PbSn5C6 (P3m1)

This crystal was derived from PbSi5C6 (P3m1; itself made from SiC by substitution) by replacing Si by Sn.

Method
The geometry is from PBEsol (GPAW, 550 eV cutoff) under symmetry constraints. Single-point runs followed with the hybrid PBE0@PBE (GPAW). Values from the machine-learned potential PET-MAD-S 1.6 follow a separate relaxation.

Computing times, on virtual CPUs of a shared server
Method | k-points | One run
PBEsol (GPAW) | 8×8×2 | 2.2 min on 2 CPUs
r2SCAN+D3(BJ) (VASP) | 8×8×2 | not given
PBE0@PBE (GPAW) | 4×4×1 | 2.2 min on 2 CPUs
PET-MAD-S 1.6 | n/a | under 1 s on 1 CPU
One run is the wall time to compute the 12-atom cell from scratch, at fixed geometry with those k-points, plus any analysis of its bands, orbitals and charges, which differs between methods.

Spin-orbit coupling is left out of the properties listed below, though the crystal holds Pb. The formation energy's elemental references include diamond-cubic C.

Structure
The crystal is trigonal (P3m1). Its primitive cell in extended XYZ format, in Å:
12
Lattice="1.7888 0 3.0984 -3.5777 0 0 0 -17.5589 0" pbc="T T T"
C 0 -15.308 0
C 0 -6.62 0
C -1.789 -12.416 1.033
C 0 -3.747 2.066
C 0 -9.522 2.066
C -1.789 -0.639 1.033
Sn -1.789 -14.596 1.033
Sn 0 -5.908 2.066
Sn 0 -11.701 2.066
Sn 0 -8.804 0
Sn 0 -17.494 0
Pb -1.789 -2.92 1.033

Sn has 4 C at 2.16 to 2.19 Å; Pb has 4 C at 2.22 to 2.28 Å.

Properties
Property | Method and value
Band gap (eV) | PBEsol gives 0.38, PBE0@PBE gives 1.75
Formation energy (eV/atom) | PBEsol gives 0.861, PET-MAD-S 1.6 gives 0.855
Volume per atom (Å³) | PBEsol gives 16.22, PET-MAD-S 1.6 gives 16.45
Bulk modulus (GPa) | PET-MAD-S 1.6 gives 120
Harmonic-mean electron mass (m_e) | PBEsol gives 0.049
Harmonic-mean hole mass (m_e) | PBEsol gives 0.14

In PBEsol the gap is direct; the valence edge is mainly C p; the conduction edge is mainly C s and Sn s.

Stability
At 0 K, PET-MAD-S 1.6 finds no imaginary vibration in a supercell of 48 atoms. In PBEsol it is unstable against its elements.